Crystal record: HfTaVC3 (C2/c)

This crystal was modelled from HfTaMoC3 (Imm2; itself made from TaC by substitution) by rearranging the Hf and Ta atoms into a pattern of space group C2/c, then replacing Mo by V.

How was it computed?
The geometry is from PBE (GPAW, 500 eV cutoff) under symmetry constraints. Values from the machine-learned potential PET-MAD-S 1.6 follow a separate relaxation.

Computing times, on virtual CPUs of a shared server
Method | k-points | One run
PBE (GPAW) | 6×6×6 | 3.2 min on 6 CPUs
revTPSS (VASP) | 6×6×6 | not given
PET-MAD-S 1.6 | n/a | under 1 s on 1 CPU
One run is the wall time to compute the 12-atom cell from scratch, at fixed geometry with those k-points, plus any analysis of its bands, orbitals and charges, which differs between methods.

The density of states is a broadened average over interpolated bands, and can be 20% or more from the value at the Fermi level itself. The formation energy's elemental references include diamond-cubic C.

Where are the atoms?
data_HfTaVC3
_symmetry_space_group_name_H-M 'C2/c'
_symmetry_Int_Tables_number 15
_cell_length_a 5.474
_cell_length_b 9.4
_cell_length_c 5.461
_cell_angle_alpha 90
_cell_angle_beta 109.65
_cell_angle_gamma 90
loop_
_atom_site_label
_atom_site_fract_x
_atom_site_fract_y
_atom_site_fract_z
C1 0.2415 0.0892 0.4971
C2 0.25 0.25 0
V1 0 0.2483 0.25
Hf1 0 0.5813 0.25
Ta1 0 0.0851 0.75

What does the calculation predict?
Property | PBE | PET-MAD-S 1.6
Formation energy (eV/atom) | −0.643 | −0.786
Volume per atom (Å³) | 11.03 | 10.82
Bulk modulus (GPa) | n/a | 240
Density of states within 0.4 eV of E_F (states/eV per atom) | 0.42 | n/a

It has no band gap in PBE.

What is known of its stability?
At 0 K, PET-MAD-S 1.6 finds no imaginary vibration at the zone centre.